Relaxed structures: WTaSe2Te2

A uniaxial stress strained WTaSe2Te2 along [1-100]. Positive strain is tensile. Indices refer to the conventional cell of the ordered crystal (P-6m2). The atoms and the rest of the lattice relaxed, so that the only stress is the imposed one.

WTaSe2Te2 (P-6m2), relaxed in rev-vdW-DF2 (Quantum ESPRESSO):
{"group": "P-6m2", "cell": {"a": 3.493, "c": 13.497}, "sites": [["Se", "2h", "1/3", "2/3", 0.1232], ["Ta", "1a", 0, 0, 0], ["Te", "2g", 0, 0, 0.3629], ["W", "1d", "1/3", "2/3", 0.5]]}

WTaSe2Te2 (P-6m2), -0.8% uniaxial strain along [1-100], relaxed in rev-vdW-DF2 (Quantum ESPRESSO):
{"group": "Amm2", "cell": {"a": 13.52, "b": 3.499, "c": 6.001}, "sites": [["Se", "4c", 0.1233, 0, 0.6676], ["Ta", "2a", 0, 0, 0.3336], ["Te", "4c", 0.3627, 0, 0.3324], ["W", "2b", 0.5, 0, 0.6665]]}

WTaSe2Te2 (P-6m2), +0.8% uniaxial strain along [1-100], relaxed in rev-vdW-DF2 (Quantum ESPRESSO):
{"group": "Amm2", "cell": {"a": 13.473, "b": 3.487, "c": 6.098}, "sites": [["Se", "4c", 0.1232, 0, 0.3344], ["Ta", "2a", 0, 0, 0.6671], ["Te", "4c", 0.363, 0, 0.6656], ["W", "2b", 0.5, 0, 0.3331]]}

WTaSe2Te2 (P-6m2), +1.6% uniaxial strain along [1-100], relaxed in rev-vdW-DF2 (Quantum ESPRESSO):
{"group": "Amm2", "cell": {"a": 13.45, "b": 3.481, "c": 6.146}, "sites": [["Se", "4c", 0.1231, 0, 0.3353], ["Ta", "2a", 0, 0, 0.6674], ["Te", "4c", 0.3631, 0, 0.6646], ["W", "2b", 0.5, 0, 0.3329]]}

WTaSe2Te2 (P-6m2), +1.6% uniaxial strain along [1-100], other dimensions held, relaxed in rev-vdW-DF2 (Quantum ESPRESSO):
{"group": "Amm2", "cell": {"a": 13.496, "b": 3.493, "c": 6.146}, "sites": [["Se", "4c", 0.1226, 0, 0.3343], ["Ta", "2a", 0, 0, 0.6666], ["Te", "4c", 0.3637, 0, 0.6656], ["W", "2b", 0.5, 0, 0.3336]]}
